Relaxed structures: Pt5AlSi

In Pt5AlSi, one Al atom in 4 was replaced by Zn, Ga or Cd. All runs used one cell of 28 atoms, in which the atoms and the lattice relaxed.

Pt5AlSi (P4/mmm), relaxed in PBEsol (our DFT code):
{"group": "P4/mmm", "cell": {"a": 3.897, "c": 6.865}, "sites": [["Al", "1c", 0.5, 0.5, 0], ["Pt", "1a", 0, 0, 0], ["Pt", "4i", 0, 0.5, 0.2858], ["Si", "1b", 0, 0, 0.5]]}

Pt5AlSi (P4/mmm), relaxed in SOGGA11 (VASP):
{"group": "P4/mmm", "cell": {"a": 3.909, "c": 6.906}, "sites": [["Al", "1c", 0.5, 0.5, 0], ["Pt", "1a", 0, 0, 0], ["Pt", "4i", 0, 0.5, 0.2849], ["Si", "1b", 0, 0, 0.5]]}

Pt5AlSi (P4/mmm), relaxed in r2SCAN+SOC (our DFT code):
{"group": "P4/mmm", "cell": {"a": 3.905, "c": 6.898}, "sites": [["Al", "1c", 0.5, 0.5, 0], ["Pt", "1a", 0, 0, 0], ["Pt", "4i", 0, 0.5, 0.2858], ["Si", "1b", 0, 0, 0.5]]}

Pt5AlSi (P4/mmm), relaxed in HSE06 (our DFT code):
{"group": "P4/mmm", "cell": {"a": 3.894, "c": 6.907}, "sites": [["Al", "1c", 0.5, 0.5, 0], ["Pt", "1a", 0, 0, 0], ["Pt", "4i", 0, 0.5, 0.287], ["Si", "1b", 0, 0, 0.5]]}

Zn substituting for Al in Pt5AlSi (P4/mmm), 1 in 4, relaxed in r2SCAN (our DFT code):
{"group": "I4/mmm", "cell": {"a": 7.804, "c": 13.872}, "sites": [["Al", "2b", 0, 0, 0.5], ["Al", "4c", 0, 0.5, 0], ["Pt", "8h", 0.2477, 0.2477, 0.5], ["Pt", "16n", 0, 0.2499, 0.3561], ["Pt", "16n", 0, 0.2508, 0.1433], ["Si", "8f", 0.25, 0.25, 0.25], ["Zn", "2a", 0, 0, 0]]}

Zn substituting for Al in Pt5AlSi (P4/mmm), 1 in 4, relaxed in PBEsol (our DFT code):
{"group": "I4/mmm", "cell": {"a": 7.782, "c": 13.787}, "sites": [["Al", "2a", 0, 0, 0], ["Al", "4c", 0, 0.5, 0], ["Pt", "8h", 0.2482, 0.2482, 0], ["Pt", "16n", 0, 0.25, 0.1435], ["Pt", "16n", 0, 0.2506, 0.3569], ["Si", "8f", 0.25, 0.25, 0.25], ["Zn", "2b", 0, 0, 0.5]]}

Zn substituting for Al in Pt5AlSi (P4/mmm), 1 in 4, relaxed in SOGGA11 (VASP):
{"group": "I4/mmm", "cell": {"a": 7.806, "c": 13.889}, "sites": [["Al", "2a", 0, 0, 0], ["Al", "4c", 0, 0.5, 0], ["Pt", "8h", 0.2473, 0.2473, 0], ["Pt", "16n", 0, 0.2498, 0.1432], ["Pt", "16n", 0, 0.2513, 0.3571], ["Si", "8f", 0.25, 0.25, 0.25], ["Zn", "2b", 0, 0, 0.5]]}

Zn substituting for Al in Pt5AlSi (P4/mmm), 1 in 4, relaxed in r2SCAN+SOC (our DFT code):
{"group": "I4/mmm", "cell": {"a": 7.8, "c": 13.858}, "sites": [["Al", "2a", 0, 0, 0], ["Al", "4c", 0, 0.5, 0], ["Pt", "8h", 0.248, 0.248, 0], ["Pt", "16n", 0, 0.2499, 0.1436], ["Pt", "16n", 0, 0.2508, 0.3568], ["Si", "8f", 0.25, 0.25, 0.25], ["Zn", "2b", 0, 0, 0.5]]}

Zn substituting for Al in Pt5AlSi (P4/mmm), 1 in 4, relaxed in HSE06 (our DFT code):
{"group": "I4/mmm", "cell": {"a": 7.773, "c": 13.904}, "sites": [["Al", "2a", 0, 0, 0], ["Al", "4c", 0, 0.5, 0], ["Pt", "8h", 0.2469, 0.2469, 0], ["Pt", "16n", 0, 0.2498, 0.1445], ["Pt", "16n", 0, 0.251, 0.3562], ["Si", "8f", 0.25, 0.25, 0.25], ["Zn", "2b", 0, 0, 0.5]]}

Ga substituting for Al in Pt5AlSi (P4/mmm), 1 in 4, relaxed in r2SCAN (our DFT code):
{"group": "I4/mmm", "cell": {"a": 7.82, "c": 13.82}, "sites": [["Al", "2b", 0, 0, 0.5], ["Al", "4c", 0, 0.5, 0], ["Ga", "2a", 0, 0, 0], ["Pt", "8h", 0.2478, 0.2478, 0.5], ["Pt", "16n", 0, 0.2498, 0.3563], ["Pt", "16n", 0, 0.2509, 0.1431], ["Si", "8f", 0.25, 0.25, 0.25]]}

Ga substituting for Al in Pt5AlSi (P4/mmm), 1 in 4, relaxed in PBEsol (our DFT code):
{"group": "I4/mmm", "cell": {"a": 7.797, "c": 13.751}, "sites": [["Al", "2a", 0, 0, 0], ["Al", "4c", 0, 0.5, 0], ["Ga", "2b", 0, 0, 0.5], ["Pt", "8h", 0.2476, 0.2476, 0], ["Pt", "16n", 0, 0.2498, 0.1436], ["Pt", "16n", 0, 0.2508, 0.3572], ["Si", "8f", 0.25, 0.25, 0.25]]}

Ga substituting for Al in Pt5AlSi (P4/mmm), 1 in 4, relaxed in SOGGA11 (VASP):
{"group": "I4/mmm", "cell": {"a": 7.821, "c": 13.837}, "sites": [["Al", "2b", 0, 0, 0.5], ["Al", "4c", 0, 0.5, 0], ["Ga", "2a", 0, 0, 0], ["Pt", "8h", 0.2475, 0.2475, 0.5], ["Pt", "16n", 0, 0.2498, 0.3568], ["Pt", "16n", 0, 0.2511, 0.1425], ["Si", "8f", 0.25, 0.25, 0.25]]}

Ga substituting for Al in Pt5AlSi (P4/mmm), 1 in 4, relaxed in r2SCAN+SOC (our DFT code):
{"group": "I4/mmm", "cell": {"a": 7.813, "c": 13.819}, "sites": [["Al", "2a", 0, 0, 0], ["Al", "4c", 0, 0.5, 0], ["Ga", "2b", 0, 0, 0.5], ["Pt", "8h", 0.2481, 0.2481, 0], ["Pt", "16n", 0, 0.2498, 0.1434], ["Pt", "16n", 0, 0.2509, 0.357], ["Si", "8f", 0.25, 0.25, 0.25]]}

Ga substituting for Al in Pt5AlSi (P4/mmm), 1 in 4, relaxed in HSE06 (our DFT code):
{"group": "I4/mmm", "cell": {"a": 7.79, "c": 13.838}, "sites": [["Al", "2a", 0, 0, 0], ["Al", "4c", 0, 0.5, 0], ["Ga", "2b", 0, 0, 0.5], ["Pt", "8h", 0.2478, 0.2478, 0], ["Pt", "16n", 0, 0.2498, 0.1441], ["Pt", "16n", 0, 0.2509, 0.3564], ["Si", "8f", 0.25, 0.25, 0.25]]}

Cd substituting for Al in Pt5AlSi (P4/mmm), 1 in 4, relaxed in r2SCAN (our DFT code):
{"group": "I4/mmm", "cell": {"a": 7.824, "c": 13.972}, "sites": [["Al", "2a", 0, 0, 0], ["Al", "4c", 0, 0.5, 0], ["Cd", "2b", 0, 0, 0.5], ["Pt", "8h", 0.2424, 0.2424, 0], ["Pt", "16n", 0, 0.2488, 0.145], ["Pt", "16n", 0, 0.2545, 0.3552], ["Si", "8f", 0.25, 0.25, 0.25]]}

Cd substituting for Al in Pt5AlSi (P4/mmm), 1 in 4, relaxed in PBEsol (our DFT code):
{"group": "I4/mmm", "cell": {"a": 7.804, "c": 13.87}, "sites": [["Al", "2a", 0, 0, 0], ["Al", "4c", 0, 0.5, 0], ["Cd", "2b", 0, 0, 0.5], ["Pt", "8h", 0.2434, 0.2434, 0], ["Pt", "16n", 0, 0.2489, 0.1445], ["Pt", "16n", 0, 0.2542, 0.3556], ["Si", "8f", 0.25, 0.25, 0.25]]}

Cd substituting for Al in Pt5AlSi (P4/mmm), 1 in 4, relaxed in SOGGA11 (VASP):
{"group": "I4/mmm", "cell": {"a": 7.829, "c": 13.977}, "sites": [["Al", "2a", 0, 0, 0], ["Al", "4c", 0, 0.5, 0], ["Cd", "2b", 0, 0, 0.5], ["Pt", "8h", 0.2421, 0.2421, 0], ["Pt", "16n", 0, 0.2487, 0.1443], ["Pt", "16n", 0, 0.2552, 0.3555], ["Si", "8f", 0.25, 0.25, 0.25]]}

Cd substituting for Al in Pt5AlSi (P4/mmm), 1 in 4, relaxed in r2SCAN+SOC (our DFT code):
{"group": "I4/mmm", "cell": {"a": 7.822, "c": 13.95}, "sites": [["Al", "2b", 0, 0, 0.5], ["Al", "4c", 0, 0.5, 0], ["Cd", "2a", 0, 0, 0], ["Pt", "8h", 0.2428, 0.2428, 0.5], ["Pt", "16n", 0, 0.2489, 0.3554], ["Pt", "16n", 0, 0.2545, 0.1447], ["Si", "8f", 0.25, 0.25, 0.25]]}

Cd substituting for Al in Pt5AlSi (P4/mmm), 1 in 4, relaxed in HSE06 (our DFT code):
{"group": "I4/mmm", "cell": {"a": 7.793, "c": 14.0}, "sites": [["Al", "2a", 0, 0, 0], ["Al", "4c", 0, 0.5, 0], ["Cd", "2b", 0, 0, 0.5], ["Pt", "8h", 0.2415, 0.2415, 0], ["Pt", "16n", 0, 0.2488, 0.1457], ["Pt", "16n", 0, 0.2545, 0.3549], ["Si", "8f", 0.25, 0.25, 0.25]]}
